Relaxed structures: VSi2

Films of VSi2 with (11-20) faces were cut to different thicknesses. Each has the bulk's composition, and bare surfaces. The in-plane lattice was held at the bulk's, and all atoms relaxed.

VSi2 (P6222), relaxed in r2SCAN+D3(BJ):
{"group": "P6_222", "cell": {"a": 4.501, "c": 6.29}, "sites": [["Si", "6i", 0.1628, 0.3255, 0], ["V", "3c", 0, 0.5, "2/3"]]}

The (11-20) surface of VSi2 (P6222), 5.3 Å film, relaxed in r2SCAN:
21
Lattice="6.3209 0 0 0 7.8495 0 0 0 17.5248" pbc="T T F"
V 4.214 0 6.561
Si 4.315 2.454 6.565
Si 4.113 5.396 6.565
Si 2.135 3.353 7.531
Si 6.293 4.496 7.531
Si 2.117 0.582 7.561
Si 6.311 7.268 7.561
V 0.081 1.98 7.825
V 2.026 5.87 7.825
Si 4.214 1.255 8.762
V 4.214 3.925 8.762
Si 4.214 6.595 8.762
V 2.026 1.98 9.7
V 0.081 5.87 9.7
Si 6.311 0.582 9.964
Si 6.293 3.353 9.994
Si 2.135 4.496 9.994
Si 2.117 7.268 9.964
V 4.214 0 10.964
Si 4.113 2.454 10.959
Si 4.315 5.396 10.959

The (11-20) surface of VSi2 (P6222), 5.3 Å film, relaxed in PBEsol:
21
Lattice="6.3173 0 0 0 7.836 0 0 0 17.5248" pbc="T T F"
V 4.212 0 6.561
Si 4.334 2.482 6.56
Si 4.089 5.354 6.56
Si 2.139 3.345 7.533
Si 6.284 4.491 7.533
Si 2.12 0.583 7.556
Si 6.303 7.253 7.556
V 0.075 1.977 7.832
V 2.03 5.859 7.832
Si 4.212 1.254 8.762
V 4.212 3.918 8.762
Si 4.212 6.582 8.762
V 2.03 1.977 9.693
V 0.075 5.859 9.693
Si 6.303 0.583 9.969
Si 6.284 3.345 9.992
Si 2.139 4.491 9.992
Si 2.12 7.253 9.969
V 4.212 0 10.964
Si 4.089 2.482 10.965
Si 4.334 5.354 10.965

The (11-20) surface of VSi2 (P6222), 5.3 Å film, relaxed in r2SCAN+D3(BJ):
21
Lattice="6.2896 0 0 0 7.7963 0 0 0 17.5248" pbc="T T F"
Si 4.312 2.481 6.544
Si 4.074 5.315 6.544
V 4.193 0 6.552
Si 2.128 3.329 7.527
Si 6.258 4.467 7.527
Si 2.111 0.578 7.565
Si 6.275 7.218 7.565
V 0.075 1.968 7.823
V 2.021 5.829 7.823
Si 4.193 1.259 8.762
V 4.193 3.898 8.762
Si 4.193 6.538 8.762
V 2.021 1.968 9.702
V 0.075 5.829 9.702
Si 6.275 0.578 9.96
Si 6.258 3.329 9.998
Si 2.128 4.467 9.998
Si 2.111 7.218 9.96
V 4.193 0 10.973
Si 4.074 2.481 10.981
Si 4.312 5.315 10.981

The (11-20) surface of VSi2 (P6222), 7.5 Å film, relaxed in r2SCAN:
30
Lattice="6.3209 0 0 0 7.8495 0 0 0 19.7872" pbc="T T F"
Si 4.232 2.432 6.517
Si 4.196 5.418 6.517
V 4.214 0 6.587
Si 2.084 0.612 7.57
Si 2.078 3.25 7.606
Si 0.029 4.6 7.606
Si 0.023 7.238 7.57
V 6.317 1.965 7.742
V 2.111 5.885 7.742
V 4.214 3.925 8.646
Si 4.178 1.269 8.762
Si 4.25 6.58 8.762
Si 6.305 0.612 9.861
V 2.08 1.962 9.894
Si 6.305 3.313 9.927
Si 2.123 4.536 9.927
V 0.027 5.887 9.894
Si 2.123 7.238 9.861
Si 4.178 2.655 11.025
Si 4.25 5.194 11.025
V 4.214 0 11.141
V 6.317 1.96 12.045
V 2.111 5.89 12.045
Si 2.078 0.675 12.181
Si 2.084 3.313 12.217
Si 0.023 4.536 12.217
Si 0.029 7.174 12.181
V 4.214 3.925 13.2
Si 4.232 1.493 13.27
Si 4.196 6.357 13.27

The (11-20) surface of VSi2 (P6222), 7.5 Å film, relaxed in PBEsol:
30
Lattice="6.3173 0 0 0 7.836 0 0 0 19.7872" pbc="T T F"
Si 4.246 2.457 6.515
Si 4.177 5.379 6.515
V 4.212 0 6.589
Si 2.086 0.611 7.564
Si 2.085 3.25 7.601
Si 0.021 4.586 7.601
Si 0.02 7.225 7.564
V 6.315 1.964 7.744
V 2.108 5.872 7.744
V 4.212 3.918 8.659
Si 4.177 1.268 8.759
Si 4.246 6.568 8.759
Si 6.305 0.617 9.863
V 2.083 1.959 9.894
Si 6.305 3.301 9.924
Si 2.118 4.535 9.924
V 0.022 5.877 9.894
Si 2.118 7.219 9.863
Si 4.177 2.65 11.028
Si 4.246 5.186 11.028
V 4.212 0 11.128
V 6.315 1.954 12.043
V 2.108 5.882 12.043
Si 2.085 0.668 12.186
Si 2.086 3.307 12.223
Si 0.02 4.529 12.223
Si 0.021 7.168 12.186
V 4.212 3.918 13.198
Si 4.246 1.461 13.273
Si 4.177 6.375 13.273

The (11-20) surface of VSi2 (P6222), 7.5 Å film, relaxed in r2SCAN+D3(BJ):
30
Lattice="6.2896 0 0 0 7.7963 0 0 0 19.7872" pbc="T T F"
Si 4.221 2.453 6.508
Si 4.165 5.343 6.508
V 4.193 0 6.582
Si 2.076 0.609 7.575
Si 2.074 3.232 7.607
Si 0.023 4.564 7.607
Si 0.021 7.188 7.575
V 6.284 1.954 7.743
V 2.102 5.842 7.743
V 4.193 3.898 8.669
Si 4.158 1.265 8.757
Si 4.228 6.532 8.757
Si 6.275 0.609 9.857
V 2.075 1.949 9.894
Si 6.275 3.29 9.93
Si 2.111 4.507 9.93
V 0.021 5.847 9.894
Si 2.111 7.188 9.857
Si 4.158 2.633 11.03
Si 4.228 5.163 11.03
V 4.193 0 11.118
V 6.284 1.944 12.044
V 2.102 5.852 12.044
Si 2.074 0.666 12.18
Si 2.076 3.289 12.212
Si 0.021 4.507 12.212
Si 0.023 7.13 12.18
V 4.193 3.898 13.206
Si 4.221 1.445 13.279
Si 4.165 6.351 13.279

The (11-20) surface of VSi2 (P6222), 9.8 Å film, relaxed in r2SCAN:
39
Lattice="6.3209 0 0 0 7.8495 0 0 0 22.0496" pbc="T T F"
Si 4.265 2.463 6.526
Si 4.162 5.386 6.526
V 4.214 0 6.576
Si 2.088 0.604 7.572
Si 2.097 3.267 7.583
Si 0.01 4.583 7.583
Si 0.019 7.245 7.572
V 0.016 1.968 7.743
V 2.091 5.881 7.743
V 4.214 3.925 8.702
Si 4.194 1.268 8.755
Si 4.234 6.582 8.755
Si 6.316 0.627 9.856
V 2.093 1.967 9.896
Si -0.001 3.298 9.91
Si 2.108 4.551 9.91
V 0.014 5.882 9.896
Si 2.111 7.223 9.856
V 4.214 0 11.025
Si 4.214 2.631 11.025
Si 4.214 5.218 11.025
Si 2.108 3.298 12.14
Si -0.001 4.551 12.14
Si 2.111 0.627 12.193
V 0.014 1.967 12.154
V 2.093 5.882 12.154
Si 6.316 7.223 12.193
Si 4.234 1.268 13.295
V 4.214 3.925 13.347
Si 4.194 6.582 13.295
V 2.091 1.968 14.307
V 0.016 5.881 14.307
Si 0.019 0.604 14.478
Si 0.01 3.267 14.467
Si 2.097 4.583 14.467
Si 2.088 7.245 14.478
V 4.214 0 15.474
Si 4.162 2.463 15.523
Si 4.265 5.386 15.523

The (11-20) surface of VSi2 (P6222), 9.8 Å film, relaxed in PBEsol:
39
Lattice="6.3173 0 0 0 7.836 0 0 0 22.0496" pbc="T T F"
Si 4.282 2.493 6.521
Si 4.141 5.343 6.521
V 4.212 0 6.579
Si 2.09 0.604 7.566
Si 2.104 3.266 7.583
Si 0.002 4.57 7.583
Si 0.015 7.232 7.566
V 0.018 1.967 7.745
V 2.088 5.869 7.745
Si 4.191 1.266 8.75
V 4.212 3.918 8.715
Si 4.232 6.57 8.75
Si 6.313 0.63 9.859
V 2.096 1.962 9.899
Si 0.001 3.288 9.908
Si 2.104 4.548 9.908
V 0.01 5.874 9.899
Si 2.11 7.206 9.859
V 4.212 0 11.025
Si 4.212 2.624 11.025
Si 4.212 5.212 11.025
Si 2.104 3.288 12.142
Si 0.001 4.548 12.142
Si 2.11 0.63 12.19
V 0.01 1.962 12.151
V 2.096 5.874 12.151
Si 6.313 7.206 12.19
Si 4.232 1.266 13.3
V 4.212 3.918 13.334
Si 4.191 6.57 13.3
V 2.088 1.967 14.305
V 0.018 5.869 14.305
Si 0.015 0.604 14.483
Si 0.002 3.266 14.466
Si 2.104 4.57 14.466
Si 2.09 7.232 14.483
V 4.212 0 15.47
Si 4.141 2.493 15.528
Si 4.282 5.343 15.528

The (11-20) surface of VSi2 (P6222), 9.8 Å film, relaxed in r2SCAN+D3(BJ):
39
Lattice="6.2896 0 0 0 7.7963 0 0 0 22.0496" pbc="T T F"
Si 4.26 2.489 6.521
Si 4.126 5.307 6.521
V 4.193 0 6.579
Si 2.081 0.601 7.584
Si 2.092 3.249 7.591
Si 0.004 4.547 7.591
Si 0.016 7.195 7.584
V 0.016 1.957 7.75
V 2.08 5.84 7.75
V 4.193 3.898 8.724
Si 4.173 1.264 8.756
Si 4.213 6.532 8.756
Si 6.284 0.623 9.862
V 2.085 1.953 9.9
Si 0 3.275 9.916
Si 2.096 4.521 9.916
V 0.011 5.844 9.9
Si 2.102 7.173 9.862
V 4.193 0 11.025
Si 4.193 2.613 11.025
Si 4.193 5.183 11.025
V 0.011 1.953 12.149
Si 2.096 3.275 12.134
Si 0 4.521 12.134
V 2.085 5.844 12.149
Si 2.102 0.623 12.188
Si 6.284 7.173 12.188
Si 4.213 1.264 13.294
V 4.193 3.898 13.325
Si 4.173 6.532 13.294
V 2.08 1.957 14.3
V 0.016 5.84 14.3
Si 0.016 0.601 14.465
Si 0.004 3.249 14.459
Si 2.092 4.547 14.459
Si 2.081 7.195 14.465
V 4.193 0 15.471
Si 4.126 2.489 15.528
Si 4.26 5.307 15.528
